Ti5TaAl2C4 (P3m1)

The starting structure is that of Ti3AlC2 (P6_3/mmc), with 1/6 of the Ti replaced by Ta in one ordered arrangement.

VASP relaxed the cell in PBEsol, with PBE PAW potentials (C, Al, Ti_sv, Ta_pv), a 520 eV cutoff, Gaussian smearing of 0.1 eV. A copy was also relaxed with the machine-learned potential SevenNet-0.

Computing times, on virtual CPUs of a shared server
Method | k-points | One run
PBEsol (VASP) | 11×11×2 | not given
r2SCAN (GPAW) | 11×11×2 | 4 min on 8 CPUs
SevenNet-0 | n/a | under 1 s on 1 CPU
One run is the wall time to compute the 12-atom cell from scratch, at fixed geometry with those k-points, plus any analysis of its bands, orbitals and charges, which differs between methods.

The density of states is a broadened average over interpolated bands, and can be 20% or more from the value at the Fermi level itself. The formation energy's elemental references include diamond-cubic C.

The crystal is trigonal (P3m1). Its primitive cell in extended XYZ format, in Å:
12
Lattice="3.0636 0 0 -1.5318 2.6532 0 0 0 18.4975" pbc="T T T"
C 1.532 0.884 7.982
C 0 0 17.185
C 1.532 0.884 1.221
C 0 0 10.535
Al 0 1.769 13.864
Al 0 1.769 4.669
Ti 0 0 6.913
Ti 1.532 0.884 16.131
Ti 1.532 0.884 11.596
Ti 0 1.769 9.255
Ti 0 1.769 18.478
Ta 0 0 2.406

Formation energy (eV/atom): PBEsol gives −0.817, SevenNet-0 gives −0.831
Bulk modulus (GPa): SevenNet-0 gives 163
Density of states within 0.4 eV of E_F (states/eV per atom): PBEsol gives 0.33

At 0 K, SevenNet-0 finds no imaginary vibration in a supercell of 48 atoms.